Relaxed structures from a DFT study of C on Ga's site in GaSb (F-43m)

They can include metastable forms and reference structures, such as a clean host or a free molecule. Learned potentials proposed many of the starting structures, and made any amorphous part.

A periodic cell (CGa26Sb27, charge -1), relaxed in HSE06:
54
Lattice="9.157 0 -9.157 0 9.157 -9.157 9.157 9.157 0" pbc="T T T"
Ga 15.292 15.323 -18.257
Sb 10.455 10.51 -17.027
Sb 16.886 16.986 -16.885
Sb 13.697 13.711 -16.812
Ga 12.127 9.167 -15.347
Ga 15.24 12.221 -15.254
Ga 12.203 15.244 -15.266
Ga 18.245 15.314 -15.306
Ga 15.255 18.282 -15.277
Sb 10.654 7.64 -13.755
Sb 10.659 13.712 -13.77
Sb 7.597 10.695 -13.747
Sb 13.723 10.658 -13.748
Sb 16.793 13.715 -13.714
Sb 13.733 16.767 -13.737
Ga 12.205 6.14 -12.22
Ga 9.145 9.179 -12.223
Ga 12.219 12.221 -12.229
Ga 18.309 12.151 -12.152
Ga 15.263 15.246 -12.209
Ga 9.218 15.326 -12.172
Ga 12.197 18.281 -12.211
Ga 15.327 9.183 -12.139
Sb 10.679 4.602 -10.702
Sb 7.624 7.645 -10.693
Sb 13.737 7.645 -10.671
Sb 4.577 10.695 -10.72
Sb 10.677 10.704 -10.693
Sb 13.759 13.717 -10.675
Sb 7.637 13.794 -10.677
Sb 10.595 16.987 -10.573
Sb 16.996 10.533 -10.461
Ga 9.153 6.117 -9.161
Ga 6.097 9.177 -9.169
Ga 12.204 9.177 -9.157
Ga 9.148 12.23 -9.165
Ga 12.17 15.313 -9.221
C 9.135 18.243 -9.178
Ga 15.308 12.152 -9.149
Sb 4.566 7.64 -7.658
Sb 10.662 13.787 -7.651
Sb 7.612 4.603 -7.634
Sb 10.682 7.643 -7.629
Sb 7.623 10.703 -7.634
Sb 13.722 10.698 -7.611
Ga 9.132 2.99 -6.182
Ga 3.029 3.095 -6.119
Ga 6.098 6.141 -6.103
Ga 9.158 9.178 -6.103
Sb 4.573 4.605 -4.584
Sb 7.643 7.646 -4.569
Sb 10.698 10.698 -4.579
Ga 6.119 3.096 -3.046
Ga 2.982 2.99 -0.034

A periodic cell (CGa26Sb27, charge -3), relaxed in HSE06:
54
Lattice="9.157 0 -9.157 0 9.157 -9.157 9.157 9.157 0" pbc="T T T"
Ga 12.173 12.096 -18.168
Sb 10.223 10.492 -17.26
Sb 16.902 16.842 -16.943
Sb 13.717 13.765 -16.797
Ga 11.976 9.289 -15.502
Ga 6.195 9.114 -15.297
Ga 9.292 12.105 -15.32
Ga 18.244 15.275 -15.277
Ga 15.223 12.242 -15.234
Ga 12.25 15.297 -15.224
Sb 10.66 7.664 -13.796
Sb 13.658 10.637 -13.813
Sb 10.677 13.761 -13.759
Sb 7.652 10.741 -13.741
Sb 16.812 13.685 -13.673
Sb 13.776 16.836 -13.696
Ga 6.117 6.094 -12.202
Ga 12.143 6.127 -12.213
Ga 9.153 9.172 -12.223
Ga 15.293 9.243 -12.166
Ga 12.238 12.242 -12.247
Ga 3.026 9.107 -12.105
Ga 18.278 12.095 -12.093
Sb 10.714 4.529 -10.651
Sb 7.655 7.632 -10.666
Sb 13.716 7.649 -10.706
Sb 4.588 10.742 -10.667
Sb 10.69 10.718 -10.697
Sb 13.799 13.692 -10.663
Sb 7.618 13.795 -10.704
Sb 10.532 16.848 -10.548
Sb 17.034 10.408 -10.416
C 8.986 17.848 -9.308
Ga 6.1 9.17 -9.166
Ga 15.358 12.102 -9.19
Ga 9.145 12.249 -9.168
Ga 12.195 15.273 -9.228
Ga 9.171 6.058 -9.143
Ga 15.254 6.151 -9.136
Ga 12.216 9.182 -9.149
Sb 4.525 7.665 -7.658
Sb 7.649 4.538 -7.603
Sb 10.686 7.641 -7.623
Sb 7.619 10.716 -7.621
Sb 13.758 10.693 -7.604
Sb 10.682 13.774 -7.63
Ga 6.098 6.135 -6.16
Ga 9.162 9.183 -6.09
Ga 12.195 12.22 -6.105
Sb 4.559 4.634 -4.595
Sb 7.605 7.655 -4.585
Sb 10.706 10.684 -4.537
Ga 6.094 3.081 -3.074
Ga 9.19 6.158 -3.059

A periodic cell (CGa26Sb27, charge -2, net moment 1 μB), relaxed in HSE06:
54
Lattice="9.157 0 -9.157 0 9.157 -9.157 9.157 9.157 0" pbc="T T T"
Ga 12.141 12.127 -18.293
Ga 15.289 15.328 -18.245
Sb 10.419 10.473 -17.062
Sb 16.881 16.979 -16.895
Sb 13.695 13.721 -16.809
Ga 12.127 9.193 -15.351
Ga 9.182 12.128 -15.337
Ga 12.212 15.255 -15.257
Ga 18.241 15.331 -15.301
Ga 15.269 18.299 -15.279
Ga 15.239 12.239 -15.24
Sb 10.664 13.721 -13.769
Sb 10.666 7.651 -13.749
Sb 7.612 10.714 -13.742
Sb 13.732 10.659 -13.738
Sb 16.806 13.726 -13.701
Sb 13.737 16.791 -13.734
Ga 12.194 6.136 -12.204
Ga 9.151 9.186 -12.218
Ga 12.234 12.24 -12.227
Ga 9.228 15.333 -12.176
Ga 15.261 15.257 -12.212
Ga 12.196 18.296 -12.194
Ga 15.334 9.196 -12.13
Ga 18.29 12.134 -12.138
Sb 10.686 4.576 -10.685
Sb 7.633 7.646 -10.684
Sb 13.737 7.649 -10.67
Sb 4.58 10.719 -10.709
Sb 10.686 10.719 -10.69
Sb 13.774 13.73 -10.662
Sb 7.64 13.817 -10.674
Sb 10.587 16.979 -10.572
Sb 17.027 10.494 -10.429
Ga 9.157 6.098 -9.157
Ga 6.098 9.187 -9.167
Ga 15.323 12.137 -9.176
Ga 9.151 12.249 -9.161
Ga 12.174 15.327 -9.226
C 9.119 18.131 -9.189
Ga 12.211 9.186 -9.15
Sb 7.629 4.577 -7.627
Sb 4.572 7.649 -7.648
Sb 10.68 7.644 -7.629
Sb 7.622 10.718 -7.627
Sb 13.73 10.72 -7.61
Sb 10.666 13.813 -7.645
Ga 3.026 3.109 -6.119
Ga 6.113 6.135 -6.115
Ga 9.161 9.186 -6.098
Sb 4.574 4.622 -4.582
Sb 7.642 7.65 -4.569
Sb 10.698 10.714 -4.572
Ga 6.124 3.11 -3.044

A periodic cell (CGa26Sb27, charge +1), relaxed in DD-RSH-CAM:
54
Lattice="9.157 0 -9.157 0 9.157 -9.157 9.157 9.157 0" pbc="T T T"
Sb 10.485 10.493 -16.982
Sb 16.964 16.981 -16.968
Sb 13.742 13.74 -16.794
Ga 15.261 12.211 -15.259
Ga 12.22 15.258 -15.252
Sb 10.684 7.635 -13.724
Sb 7.637 10.688 -13.718
Sb 13.737 10.681 -13.734
Sb 10.679 13.741 -13.728
Sb 16.793 13.739 -13.741
Sb 13.736 16.809 -13.736
Ga 9.158 9.153 -12.197
Ga 12.213 12.211 -12.209
Ga 15.253 15.257 -12.218
Sb 10.679 4.596 -10.677
Sb 7.622 7.628 -10.689
Sb 13.726 7.635 -10.687
Sb 4.594 10.686 -10.67
Sb 10.686 10.689 -10.688
Sb 7.634 13.724 -10.683
Sb 13.731 13.739 -10.676
Sb 16.981 10.496 -10.49
Sb 10.51 16.98 -10.501
Ga 9.156 6.119 -9.155
Ga 12.198 9.152 -9.162
Ga 9.159 12.197 -9.155
C 9.154 18.276 -9.161
Ga 6.158 3.005 -9.125
Ga 3.017 6.143 -9.126
Ga 6.117 9.152 -9.149
Sb 7.633 4.596 -7.632
Sb 4.587 7.637 -7.624
Sb 10.691 7.626 -7.625
Sb 7.629 10.689 -7.625
Sb 13.719 10.686 -7.641
Sb 10.681 13.725 -7.63
Ga 9.126 3.009 -6.151
Ga 6.147 0.044 -6.146
Ga 3.059 3.055 -6.1
Ga 0.025 6.146 -6.143
Ga 6.1 6.1 -6.099
Ga 3.005 9.136 -6.147
Ga 9.157 9.151 -6.115
Sb 4.578 4.58 -4.577
Sb 7.631 7.632 -4.589
Sb 10.677 10.687 -4.594
Ga 6.098 3.055 -3.052
Ga 3.056 6.1 -3.055
Ga 3.013 0.043 -3.008
Ga 0.033 3.007 -3.002
Ga 9.136 6.145 -3.01
Ga 6.151 9.133 -3.01
Ga 2.999 3.004 -0.027
Ga 6.144 6.143 -0.027

A periodic cell (CGa26Sb27, net moment 1 μB), relaxed in DD-RSH-CAM:
54
Lattice="9.157 0 -9.157 0 9.157 -9.157 9.157 9.157 0" pbc="T T T"
Ga 15.307 15.311 -18.287
Sb 10.479 10.5 -16.996
Sb 16.935 16.984 -16.922
Sb 13.726 13.723 -16.798
Ga 6.136 9.156 -15.286
Ga 12.217 15.248 -15.252
Ga 18.296 15.31 -15.297
Ga 15.256 12.216 -15.246
Sb 10.681 7.635 -13.736
Sb 7.627 10.689 -13.727
Sb 13.738 10.666 -13.732
Sb 10.674 13.724 -13.742
Sb 16.804 13.726 -13.719
Sb 13.74 16.787 -13.73
Ga 6.109 6.095 -12.205
Ga 12.218 6.12 -12.206
Ga 3.03 9.155 -12.175
Ga 9.163 9.163 -12.204
Ga 6.116 12.228 -12.199
Ga 12.225 12.216 -12.213
Ga 9.189 15.313 -12.16
Ga 15.327 9.166 -12.142
Sb 10.689 4.597 -10.68
Sb 7.633 7.636 -10.682
Sb 13.746 7.639 -10.672
Sb 4.59 10.689 -10.686
Sb 10.691 10.697 -10.683
Sb 13.753 13.726 -10.665
Sb 7.641 13.761 -10.673
Sb 16.998 10.514 -10.466
Sb 10.555 16.984 -10.528
Ga 3.019 6.152 -9.17
Ga 12.211 9.163 -9.153
Ga 9.16 12.215 -9.153
C 9.153 18.27 -9.16
Ga 6.166 2.999 -9.13
Ga 9.163 6.116 -9.149
Ga 6.112 9.163 -9.15
Sb 7.633 4.597 -7.622
Sb 4.58 7.637 -7.631
Sb 10.693 7.636 -7.619
Sb 7.631 10.697 -7.621
Sb 13.731 10.69 -7.618
Sb 10.679 13.759 -7.632
Ga 9.143 2.995 -6.16
Ga 2.995 9.157 -6.162
Ga 3.051 3.073 -6.102
Ga 6.108 6.12 -6.093
Ga 9.16 9.163 -6.099
Sb 4.584 4.591 -4.572
Sb 7.642 7.638 -4.564
Sb 10.694 10.69 -4.577
Ga 0.021 2.999 -2.988
Ga 2.997 2.994 -0.018

A periodic cell (CGa26Sb27, charge -1), relaxed in DD-RSH-CAM:
54
Lattice="9.157 0 -9.157 0 9.157 -9.157 9.157 9.157 0" pbc="T T T"
Ga 15.297 15.325 -18.249
Sb 10.442 10.501 -17.039
Sb 16.885 16.997 -16.886
Sb 13.698 13.708 -16.819
Ga 12.119 9.184 -15.355
Ga 15.235 12.221 -15.25
Ga 12.203 15.237 -15.267
Ga 18.237 15.319 -15.31
Ga 15.256 18.282 -15.276
Sb 10.661 7.639 -13.766
Sb 10.651 13.709 -13.77
Sb 13.722 10.649 -13.748
Sb 7.602 10.697 -13.749
Sb 16.799 13.714 -13.716
Sb 13.731 16.765 -13.739
Ga 12.203 6.142 -12.214
Ga 9.151 9.176 -12.227
Ga 12.221 12.222 -12.235
Ga 15.261 15.243 -12.21
Ga 9.227 15.328 -12.166
Ga 12.198 18.281 -12.209
Ga 15.334 9.2 -12.133
Ga 18.302 12.146 -12.146
Sb 10.677 4.596 -10.698
Sb 7.623 7.646 -10.694
Sb 13.75 7.646 -10.674
Sb 4.574 10.697 -10.714
Sb 10.679 10.707 -10.695
Sb 13.757 13.714 -10.671
Sb 7.636 13.799 -10.678
Sb 10.594 16.997 -10.573
Sb 17.005 10.528 -10.452
Ga 9.152 6.117 -9.161
Ga 6.092 9.175 -9.164
Ga 12.206 9.174 -9.161
Ga 15.316 12.148 -9.159
Ga 9.15 12.236 -9.164
Ga 12.166 15.317 -9.229
C 9.134 18.234 -9.178
Sb 4.555 7.639 -7.651
Sb 7.617 4.597 -7.634
Sb 10.682 7.643 -7.628
Sb 7.62 10.707 -7.633
Sb 13.726 10.699 -7.616
Sb 10.665 13.794 -7.648
Ga 9.144 2.982 -6.19
Ga 3.029 3.093 -6.12
Ga 6.104 6.143 -6.106
Ga 9.152 9.175 -6.101
Sb 4.572 4.61 -4.584
Sb 7.641 7.645 -4.556
Sb 10.694 10.697 -4.577
Ga 6.117 3.095 -3.046
Ga 2.974 2.983 -0.021

A periodic cell (CGa26Sb27, charge -3), relaxed in DD-RSH-CAM:
54
Lattice="9.157 0 -9.157 0 9.157 -9.157 9.157 9.157 0" pbc="T T T"
Ga 12.167 12.088 -18.159
Sb 10.215 10.48 -17.269
Sb 16.904 16.845 -16.943
Sb 13.715 13.763 -16.798
Ga 11.967 9.297 -15.511
Ga 6.201 9.113 -15.296
Ga 9.301 12.097 -15.327
Ga 18.24 15.279 -15.274
Ga 15.22 12.24 -15.231
Ga 12.25 15.299 -15.224
Sb 10.664 7.668 -13.799
Sb 13.652 10.627 -13.819
Sb 10.677 13.758 -13.761
Sb 7.656 10.745 -13.744
Sb 16.815 13.681 -13.67
Sb 13.776 16.843 -13.697
Ga 6.117 6.095 -12.202
Ga 12.14 6.128 -12.211
Ga 9.154 9.173 -12.225
Ga 15.293 9.252 -12.165
Ga 12.241 12.24 -12.25
Ga 3.027 9.105 -12.099
Ga 18.274 12.089 -12.086
Sb 7.658 7.631 -10.665
Sb 13.717 7.652 -10.709
Sb 4.586 10.747 -10.665
Sb 10.692 10.719 -10.697
Sb 13.801 13.688 -10.66
Sb 7.617 13.798 -10.706
Sb 10.717 4.521 -10.649
Sb 10.532 16.851 -10.546
Sb 17.036 10.4 -10.413
C 8.986 17.845 -9.308
Ga 6.099 9.17 -9.165
Ga 15.364 12.096 -9.194
Ga 9.143 12.251 -9.17
Ga 12.199 15.276 -9.231
Ga 9.171 6.052 -9.142
Ga 15.252 6.154 -9.135
Ga 12.218 9.182 -9.149
Sb 4.521 7.669 -7.655
Sb 7.65 4.531 -7.6
Sb 10.684 7.641 -7.624
Sb 7.618 10.718 -7.62
Sb 13.761 10.693 -7.602
Sb 10.681 13.778 -7.631
Ga 6.099 6.137 -6.162
Ga 9.162 9.184 -6.088
Ga 12.195 12.221 -6.104
Sb 4.557 4.639 -4.596
Sb 7.602 7.659 -4.583
Sb 10.708 10.684 -4.534
Ga 6.092 3.083 -3.076
Ga 9.192 6.162 -3.062

A periodic cell (CGa26Sb27, charge -2, net moment 1 μB), relaxed in DD-RSH-CAM:
54
Lattice="9.157 0 -9.157 0 9.157 -9.157 9.157 9.157 0" pbc="T T T"
Ga 12.136 12.119 -18.281
Ga 15.289 15.33 -18.238
Sb 10.408 10.464 -17.077
Sb 16.883 16.982 -16.898
Sb 13.696 13.717 -16.814
Ga 12.114 9.213 -15.362
Ga 9.195 12.118 -15.347
Ga 12.211 15.251 -15.258
Ga 18.233 15.335 -15.301
Ga 15.271 18.299 -15.281
Ga 15.236 12.238 -15.238
Sb 10.671 7.651 -13.76
Sb 10.658 13.715 -13.77
Sb 7.617 10.718 -13.743
Sb 13.728 10.652 -13.741
Sb 16.811 13.721 -13.702
Sb 13.737 16.793 -13.734
Ga 12.191 6.138 -12.198
Ga 9.157 9.187 -12.221
Ga 12.235 12.238 -12.231
Ga 9.238 15.337 -12.175
Ga 15.262 15.254 -12.21
Ga 12.195 18.296 -12.191
Ga 15.34 9.216 -12.124
Ga 18.279 12.126 -12.129
Sb 10.684 4.568 -10.682
Sb 7.634 7.649 -10.684
Sb 13.749 7.651 -10.675
Sb 4.581 10.72 -10.703
Sb 10.687 10.723 -10.688
Sb 13.772 13.724 -10.659
Sb 7.638 13.823 -10.678
Sb 10.586 16.983 -10.569
Sb 17.035 10.487 -10.42
Ga 9.157 6.096 -9.156
Ga 6.096 9.185 -9.161
Ga 12.215 9.185 -9.154
Ga 15.328 12.129 -9.187
Ga 9.153 12.258 -9.16
Ga 12.174 15.329 -9.233
C 9.118 18.113 -9.19
Sb 7.63 4.568 -7.628
Sb 10.68 7.649 -7.629
Sb 4.56 7.65 -7.643
Sb 7.624 10.723 -7.628
Sb 13.73 10.721 -7.614
Sb 10.67 13.819 -7.641
Ga 3.029 3.108 -6.115
Ga 6.118 6.138 -6.12
Ga 9.155 9.185 -6.095
Sb 4.575 4.633 -4.582
Sb 7.638 7.652 -4.556
Sb 10.693 10.715 -4.571
Ga 6.12 3.109 -3.045
